Crystal record: VNi (Amm2)

This crystal was derived from VRu (Pm-3m) by replacing Ru by Ni, then relaxing it anew from a structure of space group Amm2.

The geometry is from r2SCAN (our DFT code, 500 eV cutoff) under symmetry constraints. Single-point runs followed with the hybrid HSE06 (our DFT code). Values from PBEsol (our DFT code) and the machine-learned potential SevenNet-0 follow a separate relaxation.

Computing times, on virtual CPUs of a shared AMD EPYC server
Method | k-points | One run
r2SCAN (our DFT code) | 13×9×9 | 79 s on 1 CPU
r2SCAN (VASP) | 13×9×9 | not given
PBEsol (our DFT code) | 13×9×9 | 51 s on 1 CPU
MS-B86bl (VASP) | 13×9×9 | not given
r2SCAN+rVV10 (our DFT code) | 13×9×9 | 54 s on 1 CPU
HSE06 (our DFT code) | 12×9×9 | 76 s on 8 CPUs
RPA@PBEsol (VASP) | n/a | not given
SevenNet-0 | n/a | under 1 s on 1 CPU
One run is the wall time to compute the 6-atom cell from scratch, at fixed geometry with those k-points, plus any analysis of its bands, orbitals and charges, which differs between methods. The RPA's time for a cell covers about twenty starts of its program, on the primitive cell and several k-meshes, which count as one run.

A machine-learned potential finds that this structure, once disturbed, distorts and gains at least 57 meV per atom. The properties listed below are for a state with no moment on Ni. HSE06 tends to make a metal's bands too wide and its moments too large, so a GGA is often nearer to measurement. The density of states is a broadened average over interpolated bands, and can be 20% or more from the value at the Fermi level itself.

data_VNi
_symmetry_space_group_name_H-M 'Amm2'
_symmetry_Int_Tables_number 38
_cell_length_a 2.481
_cell_length_b 12.719
_cell_length_c 4.465
_cell_angle_alpha 90
_cell_angle_beta 90
_cell_angle_gamma 90
loop_
_atom_site_label
_atom_site_fract_x
_atom_site_fract_y
_atom_site_fract_z
V1 0 0 0.0714
V2 0 0.1688 0.4272
Ni1 0.5 0 0.5728
Ni2 0.5 0.3405 0.4072

Property | Method and value
Formation energy (eV/atom) | r2SCAN gives −0.095, PBEsol gives −0.129, SevenNet-0 gives −0.164
Volume per atom (Å³) | r2SCAN gives 11.74, PBEsol gives 11.59, SevenNet-0 gives 12.03
Density of states at E_F (states/eV per atom) | r2SCAN gives 1.36, HSE06 gives 0.91, PBEsol gives 1.43
Highest phonon at Γ (cm⁻¹) | PBEsol gives 287, SevenNet-0 gives 228

It has no band gap in r2SCAN, and the states at the Fermi level are mainly V d and Ni d. It has none in HSE06 either. The force field MEAM disagrees on the highest TO phonon at Γ, giving 376 cm⁻¹.

At 0 K, PBEsol finds it unstable against strain. In r2SCAN another structure, of space group Pmma, lies 83 meV/atom lower. The RPA's numerical error is about 5 meV per atom in a crystal with a clear gap and 15 in one without (40 in a magnetic metal), or at times three times that, so it doesn't resolve smaller differences. Its formation energies count from magnetic elements whose own energies can be 0.1 to 0.2 eV per atom off. In RPA@PBEsol (VASP), at the r2SCAN geometry and so with some strain energy, this crystal's formation energy from the elements is −0.097 eV/atom, and another structure, of space group I41/amd, lies 36 meV/atom higher.